Relaxed structures: ZrTiH2

One point defect at a time was put into ZrTiH2: Ti vacancy; Zr-on-Ti antisite; Zr vacancy. The perfect cell has 32 atoms. Its lattice was held, and the atoms relaxed.

A neutral Zr-on-Ti antisite in ZrTiH2 (Pmmm), 32-atom cell, relaxed in PBEsol:
{"group": "Fmmm", "cell": {"a": 9.542, "b": 12.098, "c": 12.416}, "sites": [["H", "16o", 0.1168, 0.1229, 0], ["H", "16o", 0.1199, 0.1342, 0.5], ["H", "32p", 0.1145, 0.1249, 0.2507], ["Ti", "4a", 0, 0, 0], ["Ti", "8c", 0, 0.25, 0.25], ["Ti", "8h", 0, 0.2446, 0], ["Ti", "8i", 0, 0, 0.2467], ["Zr", "4b", 0, 0, 0.5], ["Zr", "32p", 0.2486, 0.126, 0.1258]]}

A neutral Zr vacancy in ZrTiH2 (Pmmm), 32-atom cell, relaxed in PBEsol:
{"group": "Fmmm", "cell": {"a": 9.542, "b": 12.098, "c": 12.416}, "sites": [["H", "16n", 0.122, 0, 0.366], ["H", "16n", 0.1372, 0, 0.1013], ["H", "32p", 0.1357, 0.2466, 0.1246], ["Ti", "32p", 0.2447, 0.1222, 0.3711], ["Zr", "4b", 0, 0, 0.5], ["Zr", "8c", 0, 0.25, 0.25], ["Zr", "8h", 0, 0.2359, 0], ["Zr", "8i", 0, 0, 0.226]]}
